Computed properties of TiNb2Cr (P4/mmm)

TiNb2Cr was derived from TiV2Cr (P4/mmm) by replacing V by Nb.

r2SCAN: meta-GGA DFT (our DFT code), gave the structure
HSE06: hybrid DFT (our DFT code), relaxed for itself
PBEsol: plane-wave DFT (our DFT code), relaxed for itself
PBEsol+SOC: plane-wave DFT (VASP), at the r2SCAN geometry

Computing times, on virtual CPUs of a shared AMD EPYC server
Method | k-points | One run
r2SCAN (our DFT code) | 13×13×6 | 31 s on 1 CPU
PBEsol (our DFT code) | 13×13×6 | 22 s on 1 CPU
PBEsol+SOC (VASP) | 13×13×6 | not given
rSCAN (GPAW) | 13×13×6 | not given
MS0 (VASP) | 13×13×6 | not given
HSE06 (our DFT code) | 11×11×5 | 28 s on 4 CPUs
One run is the wall time to compute the 4-atom cell from scratch, at fixed geometry with those k-points, plus any analysis of its bands, orbitals and charges, which differs between methods.

The properties listed below are for a state with no moment on Cr. The Fermi velocity is from interpolated bands, which at times puts it 10 to 20% too low. HSE06 tends to make a metal's bands too wide and its moments too large, so a GGA is often nearer to measurement. The density of states is a broadened average over interpolated bands, and can be 20% or more from the value at the Fermi level itself.

{"space_group": "P4/mmm (No. 123)", "abc_angstrom": [3.109, 3.109, 6.669], "angles": [90, 90, 90], "sites": [["Ti", "1a", 0, 0, 0], ["Nb", "2h", 0.5, 0.5, 0.2739], ["Cr", "1b", 0, 0, 0.5]]}

Formation energy (eV/atom): r2SCAN gives 0.133, HSE06 gives 0.297, PBEsol gives 0.071
Volume per atom (Å³): r2SCAN gives 16.11, HSE06 gives 16.05, PBEsol gives 15.62
Density of states at E_F (states/eV per atom): r2SCAN gives 1.38, HSE06 gives 0.88, PBEsol gives 1.49, PBEsol+SOC gives 1.52
Highest phonon at Γ (cm⁻¹): r2SCAN gives 252, PBEsol gives 256
Mean Fermi velocity (10⁵ m/s): r2SCAN gives 3.5, HSE06 gives 4.5, PBEsol gives 3.5

It has no band gap in r2SCAN, and the states at the Fermi level are mainly Nb d, Cr d and Ti d. It has none in HSE06 either.

At 0 K, r2SCAN finds no imaginary vibration at the zone centre, though PBEsol finds it unstable against strain. In r2SCAN it is unstable against its elements.